Relaxed structures: Hf4ZrS10

In Hf4ZrS10, one Hf atom in 12 (site 2 of 2) was replaced by In, Sn or Ta. All runs used one cell of 45 atoms, in which the atoms and the lattice relaxed.

Hf4ZrS10 (P-3m1), relaxed in r2SCAN+D3(BJ):
{"group": "P-3m1", "cell": {"a": 3.637, "c": 29.355}, "sites": [["Hf", "2c", 0, 0, 0.2], ["Hf", "2c", 0, 0, 0.4], ["S", "2d", "1/3", "2/3", 0.1512], ["S", "2d", "1/3", "2/3", 0.3512], ["S", "2d", "1/3", "2/3", 0.5512], ["S", "2d", "1/3", "2/3", 0.7512], ["S", "2d", "1/3", "2/3", 0.9504], ["Zr", "1a", 0, 0, 0]]}

Hf4ZrS10 (P-3m1), relaxed in rVV10:
{"group": "P-3m1", "cell": {"a": 3.674, "c": 29.228}, "sites": [["Hf", "2c", 0, 0, 0.2001], ["Hf", "2c", 0, 0, 0.4], ["S", "2d", "1/3", "2/3", 0.1504], ["S", "2d", "1/3", "2/3", 0.3504], ["S", "2d", "1/3", "2/3", 0.5503], ["S", "2d", "1/3", "2/3", 0.7502], ["S", "2d", "1/3", "2/3", 0.9496], ["Zr", "1a", 0, 0, 0]]}

Hf4ZrS10 (P-3m1), relaxed in r2SCAN+rVV10:
{"group": "P-3m1", "cell": {"a": 3.639, "c": 29.38}, "sites": [["Hf", "2c", 0, 0, 0.2001], ["Hf", "2c", 0, 0, 0.4], ["S", "2d", "1/3", "2/3", 0.0497], ["S", "2d", "1/3", "2/3", 0.2489], ["S", "2d", "1/3", "2/3", 0.4488], ["S", "2d", "1/3", "2/3", 0.6488], ["S", "2d", "1/3", "2/3", 0.8487], ["Zr", "1a", 0, 0, 0]]}

In substituting for Hf (site 2 of 2) in Hf4ZrS10 (P-3m1), 1 in 12, relaxed in r2SCAN+D3(BJ):
{"group": "P31m", "cell": {"a": 6.312, "c": 29.142}, "sites": [["Hf", "1a", 0, 0, 0.1995], ["Hf", "1a", 0, 0, 0.4005], ["Hf", "1a", 0, 0, 0.6011], ["Hf", "2b", "1/3", "2/3", 0.1995], ["Hf", "2b", "1/3", "2/3", 0.4005], ["Hf", "2b", "1/3", "2/3", 0.6011], ["Hf", "2b", "1/3", "2/3", 0.8], ["In", "1a", 0, 0, 0.8002], ["S", "3c", 0, 0.3332, 0.6499], ["S", "3c", 0, 0.3333, 0.4495], ["S", "3c", 0, 0.3333, 0.2485], ["S", "3c", 0, 0.3335, 0.0489], ["S", "3c", 0, 0.3451, 0.8503], ["S", "3c", 0, 0.6551, 0.7499], ["S", "3c", 0, 0.6666, 0.5519], ["S", "3c", 0, 0.6667, 0.3514], ["S", "3c", 0, 0.6667, 0.1505], ["S", "3c", 0, 0.6669, 0.9492], ["Zr", "1a", 0, 0, 0.9989], ["Zr", "2b", "1/3", "2/3", 0.9989]]}

In substituting for Hf (site 2 of 2) in Hf4ZrS10 (P-3m1), 1 in 12, relaxed in rVV10:
{"group": "P31m", "cell": {"a": 6.379, "c": 29.062}, "sites": [["Hf", "1a", 0, 0, 0.1998], ["Hf", "1a", 0, 0, 0.4003], ["Hf", "1a", 0, 0, 0.6007], ["Hf", "2b", "1/3", "2/3", 0.1998], ["Hf", "2b", "1/3", "2/3", 0.4003], ["Hf", "2b", "1/3", "2/3", 0.6006], ["Hf", "2b", "1/3", "2/3", 0.7999], ["In", "1a", 0, 0, 0.8001], ["S", "3c", 0, 0.3333, 0.6503], ["S", "3c", 0, 0.3333, 0.4501], ["S", "3c", 0, 0.3333, 0.05], ["S", "3c", 0, 0.3333, 0.2496], ["S", "3c", 0, 0.3474, 0.8513], ["S", "3c", 0, 0.653, 0.7487], ["S", "3c", 0, 0.6666, 0.5507], ["S", "3c", 0, 0.6667, 0.3505], ["S", "3c", 0, 0.6667, 0.949], ["S", "3c", 0, 0.6667, 0.15], ["Zr", "1a", 0, 0, 0.9992], ["Zr", "2b", "1/3", "2/3", 0.9993]]}

In substituting for Hf (site 2 of 2) in Hf4ZrS10 (P-3m1), 1 in 12, relaxed in r2SCAN+rVV10:
{"group": "P31m", "cell": {"a": 6.315, "c": 29.163}, "sites": [["Hf", "1a", 0, 0, 0.1996], ["Hf", "1a", 0, 0, 0.4005], ["Hf", "1a", 0, 0, 0.6011], ["Hf", "2b", "1/3", "2/3", 0.1996], ["Hf", "2b", "1/3", "2/3", 0.4005], ["Hf", "2b", "1/3", "2/3", 0.6011], ["Hf", "2b", "1/3", "2/3", 0.7999], ["In", "1a", 0, 0, 0.8], ["S", "3c", 0, 0.3332, 0.6499], ["S", "3c", 0, 0.3333, 0.0489], ["S", "3c", 0, 0.3333, 0.4496], ["S", "3c", 0, 0.3333, 0.2487], ["S", "3c", 0, 0.3452, 0.8502], ["S", "3c", 0, 0.655, 0.7496], ["S", "3c", 0, 0.6666, 0.5519], ["S", "3c", 0, 0.6667, 0.3514], ["S", "3c", 0, 0.6667, 0.1506], ["S", "3c", 0, 0.6667, 0.9491], ["Zr", "1a", 0, 0, 0.9988], ["Zr", "2b", "1/3", "2/3", 0.9989]]}

Sn substituting for Hf (site 2 of 2) in Hf4ZrS10 (P-3m1), 1 in 12, relaxed in r2SCAN+D3(BJ):
{"group": "P31m", "cell": {"a": 6.306, "c": 29.389}, "sites": [["Hf", "1a", 0, 0, 0.2001], ["Hf", "1a", 0, 0, 0.3997], ["Hf", "1a", 0, 0, 0.5994], ["Hf", "2b", "1/3", "2/3", 0.2001], ["Hf", "2b", "1/3", "2/3", 0.3997], ["Hf", "2b", "1/3", "2/3", 0.5993], ["Hf", "2b", "1/3", "2/3", 0.8001], ["S", "3c", 0, 0.3332, 0.0502], ["S", "3c", 0, 0.3333, 0.2488], ["S", "3c", 0, 0.3333, 0.4484], ["S", "3c", 0, 0.3335, 0.648], ["S", "3c", 0, 0.3355, 0.8495], ["S", "3c", 0, 0.6646, 0.7508], ["S", "3c", 0, 0.6664, 0.9512], ["S", "3c", 0, 0.6667, 0.1514], ["S", "3c", 0, 0.6667, 0.3511], ["S", "3c", 0, 0.6668, 0.5507], ["Sn", "1a", 0, 0, 0.8002], ["Zr", "1a", 0, 0, 0.0006], ["Zr", "2b", "1/3", "2/3", 0.0007]]}

Sn substituting for Hf (site 2 of 2) in Hf4ZrS10 (P-3m1), 1 in 12, relaxed in rVV10:
{"group": "P31m", "cell": {"a": 6.375, "c": 29.291}, "sites": [["Hf", "1a", 0, 0, 0.2003], ["Hf", "1a", 0, 0, 0.3998], ["Hf", "1a", 0, 0, 0.5994], ["Hf", "2b", "1/3", "2/3", 0.2003], ["Hf", "2b", "1/3", "2/3", 0.3998], ["Hf", "2b", "1/3", "2/3", 0.5993], ["Hf", "2b", "1/3", "2/3", 0.7999], ["S", "3c", 0, 0.3331, 0.0508], ["S", "3c", 0, 0.3333, 0.2498], ["S", "3c", 0, 0.3333, 0.4493], ["S", "3c", 0, 0.3336, 0.6488], ["S", "3c", 0, 0.3385, 0.8505], ["S", "3c", 0, 0.6617, 0.7495], ["S", "3c", 0, 0.6664, 0.9505], ["S", "3c", 0, 0.6667, 0.1508], ["S", "3c", 0, 0.6667, 0.3503], ["S", "3c", 0, 0.6669, 0.5498], ["Sn", "1a", 0, 0, 0.8], ["Zr", "1a", 0, 0, 0.0006], ["Zr", "2b", "1/3", "2/3", 0.0007]]}

Sn substituting for Hf (site 2 of 2) in Hf4ZrS10 (P-3m1), 1 in 12, relaxed in r2SCAN+rVV10:
{"group": "P31m", "cell": {"a": 6.309, "c": 29.433}, "sites": [["Hf", "1a", 0, 0, 0.2003], ["Hf", "1a", 0, 0, 0.3998], ["Hf", "1a", 0, 0, 0.5993], ["Hf", "2b", "1/3", "2/3", 0.2003], ["Hf", "2b", "1/3", "2/3", 0.3998], ["Hf", "2b", "1/3", "2/3", 0.5992], ["Hf", "2b", "1/3", "2/3", 0.7999], ["S", "3c", 0, 0.3332, 0.0502], ["S", "3c", 0, 0.3333, 0.249], ["S", "3c", 0, 0.3333, 0.4485], ["S", "3c", 0, 0.3335, 0.6479], ["S", "3c", 0, 0.3356, 0.8493], ["S", "3c", 0, 0.6645, 0.7506], ["S", "3c", 0, 0.6664, 0.9512], ["S", "3c", 0, 0.6667, 0.1516], ["S", "3c", 0, 0.6667, 0.3511], ["S", "3c", 0, 0.6668, 0.5506], ["Sn", "1a", 0, 0, 0.8], ["Zr", "1a", 0, 0, 0.0006], ["Zr", "2b", "1/3", "2/3", 0.0007]]}

Ta substituting for Hf (site 2 of 2) in Hf4ZrS10 (P-3m1), 1 in 12, spin-polarized, relaxed in r2SCAN+D3(BJ):
{"group": "P31m", "cell": {"a": 6.267, "c": 29.336}, "sites": [["Hf", "1a", 0, 0, 0.1997], ["Hf", "1a", 0, 0, 0.4002], ["Hf", "1a", 0, 0, 0.6007], ["Hf", "2b", "1/3", "2/3", 0.1997], ["Hf", "2b", "1/3", "2/3", 0.4002], ["Hf", "2b", "1/3", "2/3", 0.6006], ["Hf", "2b", "1/3", "2/3", 0.8001], ["S", "3c", 0, 0.3242, 0.8489], ["S", "3c", 0, 0.3332, 0.0493], ["S", "3c", 0, "1/3", 0.2489], ["S", "3c", 0, 0.3333, 0.4493], ["S", "3c", 0, 0.3335, 0.6498], ["S", "3c", 0, 0.6665, 0.9494], ["S", "3c", 0, 0.6667, 0.1506], ["S", "3c", 0, "2/3", 0.3511], ["S", "3c", 0, 0.6668, 0.5515], ["S", "3c", 0, 0.6757, 0.7512], ["Ta", "1a", 0, 0, 0.8002], ["Zr", "1a", 0, 0, 0.9993], ["Zr", "2b", "1/3", "2/3", 0.9994]]}

Ta substituting for Hf (site 2 of 2) in Hf4ZrS10 (P-3m1), 1 in 12, spin-polarized, relaxed in rVV10:
{"group": "P31m", "cell": {"a": 6.332, "c": 29.267}, "sites": [["Hf", "1a", 0, 0, 0.1998], ["Hf", "1a", 0, 0, 0.4002], ["Hf", "1a", 0, 0, 0.6006], ["Hf", "2b", "1/3", "2/3", 0.1998], ["Hf", "2b", "1/3", "2/3", 0.4002], ["Hf", "2b", "1/3", "2/3", 0.6005], ["Hf", "2b", "1/3", "2/3", 0.8], ["S", "3c", 0, 0.3243, 0.8496], ["S", "3c", 0, 0.3332, 0.05], ["S", "3c", 0, "1/3", 0.4501], ["S", "3c", 0, 0.3333, 0.2497], ["S", "3c", 0, 0.3335, 0.6505], ["S", "3c", 0, 0.6666, 0.9487], ["S", "3c", 0, "2/3", 0.15], ["S", "3c", 0, "2/3", 0.3503], ["S", "3c", 0, 0.6668, 0.5507], ["S", "3c", 0, 0.6756, 0.7503], ["Ta", "1a", 0, 0, 0.8001], ["Zr", "1a", 0, 0, 0.9993], ["Zr", "2b", "1/3", "2/3", 0.9994]]}

Ta substituting for Hf (site 2 of 2) in Hf4ZrS10 (P-3m1), 1 in 12, spin-polarized, relaxed in r2SCAN+rVV10:
{"group": "P31m", "cell": {"a": 6.27, "c": 29.385}, "sites": [["Hf", "1a", 0, 0, 0.1999], ["Hf", "1a", 0, 0, 0.4002], ["Hf", "1a", 0, 0, 0.6006], ["Hf", "2b", "1/3", "2/3", 0.1999], ["Hf", "2b", "1/3", "2/3", 0.4002], ["Hf", "2b", "1/3", "2/3", 0.6005], ["Hf", "2b", "1/3", "2/3", 0.7999], ["S", "3c", 0, 0.3242, 0.8487], ["S", "3c", 0, 0.3332, 0.0494], ["S", "3c", 0, "1/3", 0.249], ["S", "3c", 0, 0.3333, 0.4493], ["S", "3c", 0, 0.3335, 0.6497], ["S", "3c", 0, 0.6665, 0.9494], ["S", "3c", 0, 0.6667, 0.1508], ["S", "3c", 0, "2/3", 0.3511], ["S", "3c", 0, 0.6668, 0.5515], ["S", "3c", 0, 0.6758, 0.7511], ["Ta", "1a", 0, 0, 0.8], ["Zr", "1a", 0, 0, 0.9994], ["Zr", "2b", "1/3", "2/3", 0.9994]]}
